Magnetic moments of RbMnSbO4 (Pnma)

The starting structure is that of CsMgPO4 (Pnma), with Mg replaced by Mn, Cs replaced by Rb, and P replaced by Sb.

VASP relaxed the atoms and the lattice in PBE+U, with PBE PAW potentials (O, Mn_pv, Rb_sv, Sb), a 520 eV cutoff, Gaussian smearing of 0.05 eV, U = 3.9 eV on Mn d and 3×4×2 k-points along the computed cell's own vectors. r2SCAN was run once at that geometry, with no U, from the same starting spins. The spins are collinear and spin–orbit coupling is left out, so no moment has an orbital part. An atom's moment is the part within a sphere round it, so the atoms' moments needn't add up to the cell's. In a test, such moments on V to Ni lay typically 0.2 to 0.4 μB from measured ordered moments. In a test, a search of spin orders like the one below ended with antiparallel spins for three in four known antiferromagnets, and with parallel ones for seven in eight ferromagnets.

Computing times, on virtual CPUs of a shared Intel Xeon server
Method | k-points | Work | Runs | Total CPU time
PBE+U (VASP) | 3×4×2 | 1 cell of 28 atoms, relaxed | 6 | 4.2 h
r2SCAN (VASP) | 3×4×2 | 1 cell of 28 atoms, fixed geometry | 1 | 90 min
A total includes any relaxation, mostly from another method's geometry, and further runs for band edges, spin states, other properties or references, whose cells and meshes can differ.

A machine-learned potential finds that the relaxed structure, once disturbed, distorts and gains about 15 meV per atom or more. The atoms moved far, or the cell changed much in shape, as it relaxed. So its bonds may not be those of the starting structure. The PBE+U formation energy is against the pure elements, each relaxed by the same method but with no U on Mn. It includes the fitted corrections of Wang et al. (2021) that the Materials Project uses: −0.687 eV for each O and −1.668 eV for each Mn. In a test on known compounds, such values lay typically 0.05 eV per atom from measured enthalpies, and over 0.18 in one case of ten. It doesn't show whether the crystal is stable against other compounds.

Net spin moment of the 28-atom cell: PBE+U gives 0.00 μB, r2SCAN gives 0.00 μB
Formation energy: PBE+U gives −1.903 eV/atom
Volume: PBE+U gives 20.70 Å³ per atom

In PBE+U the state given has antiparallel spins that cancel, and a gap at the computed k-points. Its spins started with sizes of 5 μB on Mn. The crystal was first relaxed from a start with parallel spins, and two other patterns of signs were then tried at that geometry. The lower lay 2 meV per atom of Mn below the first state, so it was relaxed in its turn and is the one given. The first had parallel spins, with a net moment of 20.00 μB for this cell. So small a difference leaves the true order open. The relaxation kept the symmetry of the atoms and their starting spins. Any distortions of under 0.02 Å were then averaged out.

The crystal is orthorhombic (Pnma). Its 28-atom cell in JSON:
{"lattice_angstrom": [[9.1524, 0.0, 0.0], [0.0, 6.3525, 0.0], [0.0, 0.0, 9.9695]], "species": ["O", "O", "O", "O", "O", "O", "O", "O", "O", "O", "O", "O", "O", "O", "O", "O", "Mn", "Mn", "Mn", "Mn", "Rb", "Rb", "Rb", "Rb", "Sb", "Sb", "Sb", "Sb"], "fractional": [[0.5012, 0.25, 0.9938], [0.4988, 0.75, 0.0062], [0.0012, 0.25, 0.5062], [0.9988, 0.75, 0.4938], [0.2035, 0.9889, 0.963], [0.7965, 0.4889, 0.037], [0.7035, 0.5111, 0.537], [0.2965, 0.0111, 0.463], [0.7965, 0.0111, 0.037], [0.2035, 0.5111, 0.963], [0.2965, 0.4889, 0.463], [0.7035, 0.9889, 0.537], [0.8467, 0.75, 0.7775], [0.1533, 0.25, 0.2225], [0.3467, 0.75, 0.7225], [0.6533, 0.25, 0.2775], [0.2893, 0.25, 0.0591], [0.7107, 0.75, 0.9409], [0.2107, 0.75, 0.5591], [0.7893, 0.25, 0.4409], [0.9798, 0.25, 0.829], [0.0202, 0.75, 0.171], [0.4798, 0.25, 0.671], [0.5202, 0.75, 0.329], [0.6824, 0.25, 0.0885], [0.1824, 0.25, 0.4115], [0.3176, 0.75, 0.9115], [0.8176, 0.75, 0.5885]]}

Spin moments in μB, in the same order of atoms:
PBE+U: 0.00 0.00 0.00 0.00 0.02 0.02 −0.02 −0.02 0.02 0.02 −0.02 −0.02 0.00 0.00 0.00 0.00 4.56 4.56 −4.56 −4.56 0.00 0.00 0.00 0.00 0.02 −0.02 0.02 −0.02
r2SCAN: 0.01 0.01 −0.01 −0.01 0.04 0.04 −0.04 −0.04 0.04 0.04 −0.04 −0.04 0.01 0.01 −0.01 −0.01 4.45 4.45 −4.45 −4.45 0.00 0.00 0.00 0.00 0.02 −0.02 0.02 −0.02